Relaxed structures: K2HgSnSe4

One point defect at a time was put into K2HgSnSe4: K vacancy; Se vacancy; Hg vacancy. The perfect cell has 32 atoms. Its lattice was held, and the atoms relaxed.

K2HgSnSe4 (I-42m), relaxed in r2SCAN:
{"group": "I-42m", "cell": {"a": 8.12, "c": 7.053}, "sites": [["Hg", "2a", 0, 0, 0], ["K", "4c", 0, 0.5, 0], ["Se", "8i", 0.1714, 0.1714, 0.7308], ["Sn", "2b", 0, 0, 0.5]]}

A neutral K vacancy in K2HgSnSe4 (I-42m), 32-atom cell, relaxed in r2SCAN:
{"group": "F222", "cell": {"a": 14.107, "b": 16.24, "c": 16.24}, "sites": [["Hg", "8f", 0, 0.2439, 0], ["Hg", "8i", 0.25, 0.0018, 0.25], ["K", "4a", 0, 0, 0], ["K", "4b", 0, 0, 0.5], ["K", "4d", 0.25, 0.25, 0.75], ["K", "8e", 0.2497, 0, 0.5], ["K", "8j", 0.031, 0.25, 0.25], ["Se", "16k", 0.1132, 0.0869, 0.8322], ["Se", "16k", 0.1187, 0.0822, 0.3394], ["Se", "16k", 0.1328, 0.1663, 0.5838], ["Se", "16k", 0.1346, 0.1611, 0.0841], ["Sn", "8g", 0, 0, 0.2542], ["Sn", "8h", 0.25, 0.25, 0.0025]]}

A neutral K vacancy in K2HgSnSe4 (I-42m), 32-atom cell, relaxed in PBEsol:
{"group": "F222", "cell": {"a": 13.924, "b": 16.004, "c": 16.004}, "sites": [["Hg", "8f", 0, 0.2436, 0], ["Hg", "8i", 0.25, 0.0001, 0.25], ["K", "4a", 0, 0, 0], ["K", "4b", 0, 0, 0.5], ["K", "4d", 0.25, 0.25, 0.75], ["K", "8e", 0.2498, 0, 0.5], ["K", "8j", 0.0302, 0.25, 0.25], ["Se", "16k", 0.1139, 0.0887, 0.8335], ["Se", "16k", 0.1207, 0.0839, 0.3408], ["Se", "16k", 0.1313, 0.1653, 0.5854], ["Se", "16k", 0.1336, 0.1592, 0.086], ["Sn", "8g", 0, 0, 0.255], ["Sn", "8h", 0.25, 0.25, 0.0029]]}

A neutral Se vacancy in K2HgSnSe4 (I-42m), 32-atom cell, relaxed in r2SCAN:
31
Lattice="0 -8.1202 7.0533 -8.1202 0 7.0533 -8.1202 0 -7.0533" pbc="T T T"
K -8.171 -3.982 -3.521
Se -9.522 -1.388 -1.897
Se -5.459 -2.662 -1.636
K -8.113 -3.917 -0.052
Hg -8.119 -0.001 -0.088
K -4.203 -0.007 -0.052
Sn -12.172 -4.068 0.032
Sn -4.076 -4.045 0.007
K -12.026 -0.039 0.041
Se -5.482 -5.433 1.635
Se -2.687 -2.638 1.635
Se -10.744 -2.731 1.678
Se -6.746 -1.374 1.904
Se -14.922 -1.319 2.039
Sn -8.471 -7.77 3.404
K -4.138 -8.07 3.532
Hg -4.037 -4.083 3.536
Hg -12.173 -4.067 3.565
K -8.054 -4.018 3.588
K -4.102 -0.067 3.588
Se -14.863 -6.733 5.136
Se -9.508 -1.377 5.136
Se -6.732 -6.718 5.157
Se -10.783 -5.457 5.464
Se -2.666 -5.455 5.452
Se -5.449 -2.671 5.464
Hg -7.594 -0.526 6.834
K -8.082 -4.214 7.094
Se -5.39 -5.497 8.731
Se -9.546 -6.694 8.93
Sn -8.16 -8.081 10.529

A neutral Se vacancy in K2HgSnSe4 (I-42m), 32-atom cell, relaxed in PBEsol:
31
Lattice="0 -8.0022 6.962 -8.0022 0 6.962 -8.0022 0 -6.962" pbc="T T T"
K -8.054 -3.931 -3.475
Se -9.407 -1.403 -1.851
Se -5.408 -2.595 -1.632
Sn -12.004 -4 0.027
Sn -4.015 -3.987 0.001
K -8.001 -3.88 -0.045
K -11.859 -0.04 0.039
K -4.122 -0.002 -0.045
Se -5.427 -5.383 1.627
Se -2.619 -2.575 1.627
Se -10.567 -2.661 1.673
Se -6.625 -1.377 1.865
Se -14.679 -1.325 2.027
Sn -8.347 -7.658 3.374
K -4.072 -7.951 3.487
Hg -11.997 -4.007 3.518
K -7.951 -3.964 3.539
Hg -3.987 -4.015 3.48
K -4.038 -0.051 3.539
Se -14.627 -6.604 5.09
Se -6.599 -6.597 5.111
Se -9.4 -1.377 5.09
Se -2.613 -5.389 5.35
Se -10.596 -5.409 5.371
Se -5.402 -2.6 5.363
Hg -7.46 -0.542 6.731
Hg -8.007 -7.997 6.88
K -7.962 -4.145 7.001
Se -5.341 -5.437 8.635
Se -9.435 -6.569 8.789
Sn -8.046 -7.958 10.392

A neutral Hg vacancy in K2HgSnSe4 (I-42m), 32-atom cell, spin-polarized, relaxed in r2SCAN:
{"group": "I-4m2", "cell": {"a": 11.484, "c": 14.107}, "sites": [["Hg", "2b", 0, 0, 0.5], ["Hg", "2c", 0, 0.5, 0.25], ["Hg", "2d", 0, 0.5, 0.75], ["K", "8g", 0.2439, 0.2439, 0], ["K", "8h", 0.2478, 0.2522, 0.25], ["Se", "8i", 0, 0.164, 0.8625], ["Se", "8i", 0, 0.1739, 0.3687], ["Se", "8i", 0, 0.3285, 0.1159], ["Se", "8i", 0, 0.3289, 0.6153], ["Sn", "4e", 0, 0, 0.2565], ["Sn", "4f", 0, 0.5, 0.001]]}

A neutral Hg vacancy in K2HgSnSe4 (I-42m), 32-atom cell, spin-polarized, relaxed in PBEsol:
{"group": "I-4m2", "cell": {"a": 11.317, "c": 13.924}, "sites": [["Hg", "2b", 0, 0, 0.5], ["Hg", "2c", 0, 0.5, 0.25], ["Hg", "2d", 0, 0.5, 0.75], ["K", "8g", 0.2422, 0.2422, 0], ["K", "8h", 0.2479, 0.2521, 0.25], ["Se", "8i", 0, 0.1741, 0.3685], ["Se", "8i", 0, 0.1837, 0.8541], ["Se", "8i", 0, 0.3254, 0.617], ["Se", "8i", 0, 0.3259, 0.1181], ["Sn", "4e", 0, 0, 0.2485], ["Sn", "4f", 0, 0.5, 0.0002]]}
